Relaxed structures: KNi2Se2

In KNi2Se2 at 1.5 GPa, every Ni atom was replaced by Mg, Fe or Co. Each began in the structure of KNi2Se2, and the atoms and the lattice relaxed at 1.5 GPa within its symmetry.

KMg2Se2 (I4/mmm), at 1.5 GPa, relaxed in PBE (VASP):
{"group": "I4/mmm", "cell": {"a": 4.409, "c": 13.917}, "sites": [["K", "2a", 0, 0, 0], ["Mg", "4d", 0, 0.5, 0.25], ["Se", "4e", 0, 0, 0.3583]]}

KFe2Se2 (I4/mmm), at 1.5 GPa, relaxed in PBE (VASP) (doubtful):
{"group": "I4/mmm", "cell": {"a": 3.814, "c": 13.161}, "sites": [["Fe", "4d", 0, 0.5, 0.25], ["K", "2a", 0, 0, 0], ["Se", "4e", 0, 0, 0.3494]]}

KCo2Se2 (I4/mmm), at 1.5 GPa, spin-polarized, relaxed in PBE (VASP):
{"group": "I4/mmm", "cell": {"a": 3.864, "c": 13.04}, "sites": [["Co", "4d", 0, 0.5, 0.25], ["K", "2a", 0, 0, 0], ["Se", "4e", 0, 0, 0.3512]]}
